Relaxed structures: Pd3As

One point defect at a time was put into Pd3As: As vacancy; As-on-Pd antisite (14-fold site); H interstitial. The perfect cell has 32 atoms. Its lattice was held, and the atoms relaxed.

Pd3As (P1), relaxed in r2SCAN:
32
Lattice="-5.0322 -5.0322 -2.4189 5.0322 -5.0322 -2.4189 0 0 9.6757" pbc="T T T"
Pd -0.326 -8.707 -3.74
Pd -1.126 -5.792 -2.468
Pd 1.734 -7.256 -2.447
As -0.449 -7.867 -1.31
As 2.834 -5.482 -1.109
As -2.835 -4.582 -1.109
Pd -2.223 -6.766 0.028
Pd 0.76 -6.158 0.049
Pd -0.76 -3.906 0.049
Pd 2.223 -3.297 0.028
Pd -0.326 -8.707 1.098
Pd 0.325 -1.357 1.098
Pd 3.674 -5.358 1.321
Pd -3.675 -4.707 1.321
Pd 1.734 -7.256 2.391
Pd -1.126 -5.792 2.37
Pd 1.127 -4.272 2.37
Pd -1.734 -2.81 2.39
As -0.449 -7.867 3.528
As 0.45 -2.198 3.528
As 2.834 -5.482 3.729
As -2.835 -4.582 3.729
Pd -2.223 -6.766 4.866
Pd 0.76 -6.158 4.887
Pd -0.76 -3.906 4.887
Pd 2.223 -3.297 4.866
Pd 0.325 -1.357 5.936
Pd 3.674 -5.358 6.158
Pd -3.675 -4.707 6.159
Pd 1.127 -4.272 7.208
Pd -1.734 -2.81 7.228
As 0.45 -2.198 8.365

Pd3As (P1), relaxed in PBEsol:
32
Lattice="-4.9782 -4.9782 -2.4093 4.9782 -4.9782 -2.4093 0 0 9.6371" pbc="T T T"
Pd -0.32 -8.613 -3.725
Pd -1.116 -5.732 -2.462
Pd 1.72 -7.172 -2.44
As -0.446 -7.794 -1.309
As 2.815 -5.424 -1.101
As -2.816 -4.532 -1.101
Pd -2.193 -6.698 0.03
Pd 2.193 -3.257 0.031
Pd 0.754 -6.094 0.053
Pd -0.755 -3.861 0.053
Pd -0.32 -8.613 1.093
Pd 0.32 -1.343 1.094
Pd 3.635 -5.298 1.316
Pd -3.635 -4.659 1.316
Pd 1.72 -7.172 2.379
Pd -1.116 -5.732 2.357
Pd 1.117 -4.224 2.357
Pd -1.72 -2.785 2.378
As -0.446 -7.794 3.51
As 0.446 -2.163 3.51
As 2.815 -5.424 3.718
As -2.816 -4.532 3.718
Pd -2.193 -6.698 4.849
Pd 2.193 -3.257 4.849
Pd 0.754 -6.094 4.871
Pd -0.755 -3.861 4.871
Pd 0.32 -1.343 5.912
Pd 3.635 -5.298 6.134
Pd -3.635 -4.659 6.134
Pd 1.117 -4.224 7.175
Pd -1.72 -2.785 7.197
As 0.446 -2.163 8.329

A neutral As vacancy in Pd3As (P1), 32-atom cell, relaxed in r2SCAN:
31
Lattice="-5.0322 -5.0322 -2.4189 5.0322 -5.0322 -2.4189 0 0 9.6757" pbc="T T T"
Pd -0.283 -8.714 -3.724
Pd 1.788 -7.266 -2.418
Pd -1.189 -5.744 -2.441
As -0.4 -7.821 -1.354
As 2.874 -5.465 -1.127
Pd -2.205 -6.744 -0.023
Pd 0.787 -6.099 0.044
Pd -0.986 -4.04 -0.015
Pd 2.229 -3.257 0.003
Pd -0.302 -8.68 1.063
Pd 0.338 -1.344 1.078
Pd 3.726 -5.315 1.296
Pd -3.592 -4.706 1.296
Pd 1.752 -7.256 2.387
Pd -1.116 -5.827 2.367
Pd 1.117 -4.251 2.363
Pd -1.698 -2.811 2.394
As 0.509 -2.121 3.506
As -0.39 -7.904 3.568
As 2.841 -5.491 3.71
As -2.846 -4.604 3.727
Pd -2.217 -6.783 4.856
Pd 0.777 -6.14 4.918
Pd -0.76 -3.881 4.902
Pd 2.232 -3.271 4.85
Pd 0.28 -1.386 6.022
Pd 3.682 -5.347 6.121
Pd -3.643 -4.742 6.191
Pd 1.114 -4.275 7.216
Pd -1.877 -2.866 7.293
As 0.306 -2.294 8.444

A neutral As vacancy in Pd3As (P1), 32-atom cell, relaxed in PBEsol:
31
Lattice="-4.9782 -4.9782 -2.4093 4.9782 -4.9782 -2.4093 0 0 9.6371" pbc="T T T"
Pd -0.233 -8.619 -3.713
Pd 1.787 -7.165 -2.408
Pd -1.181 -5.674 -2.431
As -0.386 -7.741 -1.352
As 2.88 -5.395 -1.117
Pd -2.175 -6.681 -0.022
Pd 0.798 -6.025 0.047
Pd -0.986 -4.007 -0.006
Pd 2.223 -3.218 -0.005
Pd -0.296 -8.587 1.055
Pd 0.345 -1.342 1.073
Pd 3.674 -5.259 1.312
Pd -3.563 -4.65 1.26
Pd 1.096 -4.19 2.341
Pd 1.73 -7.176 2.383
Pd -1.108 -5.766 2.35
Pd -1.69 -2.784 2.387
As -0.389 -7.834 3.547
As 0.493 -2.087 3.498
As 2.806 -5.425 3.702
As -2.835 -4.562 3.706
Pd -2.183 -6.723 4.838
Pd 2.197 -3.23 4.833
Pd 0.754 -6.064 4.903
Pd -0.771 -3.83 4.895
Pd 0.268 -1.374 6.011
Pd 3.646 -5.289 6.087
Pd -3.602 -4.713 6.162
Pd 1.112 -4.234 7.182
Pd -1.891 -2.851 7.274
As 0.294 -2.275 8.406

A neutral As-on-Pd antisite (14-fold site) in Pd3As (P1), 32-atom cell, relaxed in r2SCAN:
32
Lattice="-5.0322 -5.0322 -2.4189 5.0322 -5.0322 -2.4189 0 0 9.6757" pbc="T T T"
Pd -0.389 -8.708 -3.729
Pd -1.125 -5.863 -2.51
Pd 1.731 -7.401 -2.382
As -2.923 -4.675 -1.386
As -0.502 -7.877 -1.295
As 2.799 -5.459 -1.105
Pd -2.285 -6.736 0.04
Pd -0.725 -3.947 0.044
Pd 2.179 -3.301 0.021
Pd 0.757 -6.201 0.052
Pd -0.37 -8.654 1.142
Pd 0.263 -1.391 1.066
As -2.832 -4.567 1.24
Pd 3.815 -5.267 1.274
Pd 1.734 -7.209 2.42
Pd -1.004 -5.782 2.419
Pd 1.175 -4.227 2.377
Pd -1.742 -2.708 2.467
As -0.489 -7.86 3.587
As 0.443 -2.203 3.561
As 2.841 -5.435 3.711
As -2.886 -4.541 3.864
Pd -2.299 -6.75 4.864
Pd 0.806 -6.191 4.934
Pd -0.745 -3.947 4.877
Pd 2.186 -3.265 4.92
Pd 0.236 -1.339 5.943
Pd -3.877 -4.728 6.064
Pd 3.525 -5.425 6.164
Pd 1.072 -4.296 7.232
Pd -1.772 -2.868 7.205
As 0.399 -2.208 8.325

A neutral As-on-Pd antisite (14-fold site) in Pd3As (P1), 32-atom cell, relaxed in PBEsol:
32
Lattice="-4.9782 -4.9782 -2.4093 4.9782 -4.9782 -2.4093 0 0 9.6371" pbc="T T T"
Pd -0.372 -8.614 -3.718
Pd -1.121 -5.767 -2.511
Pd 1.71 -7.279 -2.39
As -0.505 -7.778 -1.31
As -2.881 -4.589 -1.33
As 2.785 -5.408 -1.091
Pd -2.251 -6.658 0.041
Pd -0.776 -3.901 0.044
Pd 2.149 -3.268 0.037
Pd 0.738 -6.115 0.053
Pd -0.339 -8.564 1.112
Pd 0.252 -1.381 1.073
Pd 3.792 -5.227 1.267
As -2.993 -4.542 1.273
Pd 1.72 -7.127 2.394
Pd -1.062 -5.706 2.411
Pd 1.162 -4.225 2.356
Pd -1.756 -2.722 2.441
As -0.474 -7.788 3.545
As 0.44 -2.203 3.513
As 2.846 -5.391 3.697
As -2.821 -4.502 3.887
Pd -2.254 -6.719 4.86
Pd 0.799 -6.128 4.896
Pd -0.704 -3.895 4.882
Pd 2.179 -3.231 4.88
Pd 0.29 -1.318 5.903
Pd 3.515 -5.343 6.144
Pd -3.792 -4.684 6.077
Pd 1.079 -4.242 7.197
Pd -1.745 -2.807 7.159
As 0.389 -2.182 8.306

A neutral H interstitial in Pd3As (P1), 32-atom cell, relaxed in r2SCAN:
33
Lattice="-5.0322 -5.0322 -2.4189 5.0322 -5.0322 -2.4189 0 0 9.6757" pbc="T T T"
Pd -0.343 -8.764 -3.734
Pd 1.714 -7.298 -2.457
Pd -1.149 -5.834 -2.484
As -0.471 -7.897 -1.327
As 2.804 -5.527 -1.112
As -2.854 -4.626 -1.116
Pd -2.246 -6.805 0.019
Pd 0.734 -6.197 0.048
Pd -0.788 -3.95 0.05
Pd 2.203 -3.341 0.022
Pd -0.355 -8.743 1.074
Pd 0.303 -1.409 1.084
Pd 3.654 -5.395 1.307
Pd -3.696 -4.739 1.308
Pd 1.716 -7.317 2.384
Pd -1.164 -5.847 2.374
Pd 1.128 -4.309 2.373
Pd -1.764 -2.837 2.385
As -0.493 -7.975 3.526
As 0.449 -2.19 3.514
H -0.019 -5.082 3.619
As 2.867 -5.553 3.72
As -2.903 -4.608 3.722
Pd -2.251 -6.825 4.86
Pd 0.749 -6.232 4.867
Pd -0.782 -3.936 4.865
Pd 2.213 -3.341 4.857
Pd 0.312 -1.402 5.933
Pd 3.652 -5.419 6.158
Pd -3.693 -4.766 6.157
Pd 1.104 -4.321 7.193
Pd -1.751 -2.863 7.216
As 0.43 -2.256 8.36

A neutral H interstitial in Pd3As (P1), 32-atom cell, relaxed in PBEsol:
33
Lattice="-4.9782 -4.9782 -2.4093 4.9782 -4.9782 -2.4093 0 0 9.6371" pbc="T T T"
Pd -0.332 -8.668 -3.721
Pd -1.138 -5.776 -2.476
Pd 1.706 -7.216 -2.443
As -0.463 -7.825 -1.324
As 2.789 -5.465 -1.105
As -2.836 -4.581 -1.108
Pd -2.219 -6.742 0.015
Pd 0.732 -6.134 0.049
Pd 2.177 -3.296 0.016
Pd -0.782 -3.907 0.051
Pd -0.348 -8.649 1.071
Pd 0.293 -1.395 1.079
Pd 3.614 -5.333 1.302
Pd -3.656 -4.693 1.305
Pd 1.116 -4.256 2.349
Pd 1.7 -7.228 2.376
Pd -1.153 -5.791 2.35
Pd -1.748 -2.818 2.378
As -0.483 -7.892 3.507
As 0.437 -2.162 3.499
H -0.019 -5.026 3.605
As 2.838 -5.487 3.709
As -2.875 -4.563 3.711
Pd -2.217 -6.754 4.838
Pd 2.179 -3.302 4.837
Pd 0.745 -6.165 4.862
Pd -0.781 -3.89 4.862
Pd 0.304 -1.387 5.911
Pd 3.613 -5.355 6.133
Pd -3.653 -4.719 6.132
Pd 1.095 -4.272 7.162
Pd -1.743 -2.835 7.193
As 0.423 -2.22 8.322
